Relaxed structures: Cu3Ge

In Cu3Ge, a fraction x of the Ge atoms was replaced by Ga. Every composition used one cell of 16 atoms with 4 of these sites, and the atoms and the lattice relaxed.

Cu12GaGe3 (Fmm2), relaxed in PBEsol (GPAW):
{"group": "Fmm2", "cell": {"a": 8.356, "b": 10.433, "c": 9.026}, "sites": [["Cu", "8c", 0, 0.1256, 0.9188], ["Cu", "8c", 0, 0.1258, 0.4172], ["Cu", "8c", 0, 0.2498, 0.667], ["Cu", "8d", 0.2495, 0, 0.8335], ["Cu", "16e", 0.2496, 0.1242, 0.0822], ["Ga", "4a", 0, 0, 0.1641], ["Ge", "4a", 0, 0, 0.6626], ["Ge", "8b", 0.25, 0.25, 0.3358]]}

Cu6GaGe (Pmm2), relaxed in r2SCAN (VASP):
{"group": "Pmm2", "cell": {"a": 4.169, "b": 5.195, "c": 4.534}, "sites": [["Cu", "1a", 0, 0, 0.8342], ["Cu", "1d", 0.5, 0.5, 0.1637], ["Cu", "2g", 0, 0.2485, 0.3358], ["Cu", "2h", 0.5, 0.2506, 0.6632], ["Ga", "1c", 0.5, 0, 0.1735], ["Ge", "1b", 0, 0.5, 0.8305]]}

Cu12Ga3Ge (Fmm2), relaxed in PBEsol (GPAW):
{"group": "Fmm2", "cell": {"a": 8.366, "b": 10.346, "c": 9.029}, "sites": [["Cu", "8c", 0, 0.1253, 0.5811], ["Cu", "8c", 0, 0.1259, 0.0828], ["Cu", "8c", 0, 0.2497, 0.8338], ["Cu", "8d", 0.2496, 0, 0.6669], ["Cu", "16e", 0.2496, 0.1245, 0.4182], ["Ga", "4a", 0, 0, 0.3332], ["Ga", "8b", 0.25, 0.25, 0.1655], ["Ge", "4a", 0, 0, 0.8341]]}

Cu3Ga (Pmmn), relaxed in r2SCAN (VASP):
{"group": "Pmmn", "origin": 2, "cell": {"a": 4.203, "b": 5.158, "c": 4.483}, "sites": [["Cu", "2a", 0.25, 0.25, 0.1674], ["Cu", "4e", 0.25, 0.0004, 0.6653], ["Ga", "2b", 0.25, 0.75, 0.1694]]}

Cu3Ga (Pmmn), relaxed in PBEsol (GPAW):
{"group": "Pmmn", "origin": 2, "cell": {"a": 4.201, "b": 5.147, "c": 4.499}, "sites": [["Cu", "2a", 0.25, 0.25, 0.1677], ["Cu", "4e", 0.25, 0.0007, 0.6638], ["Ga", "2b", 0.25, 0.75, 0.1669]]}
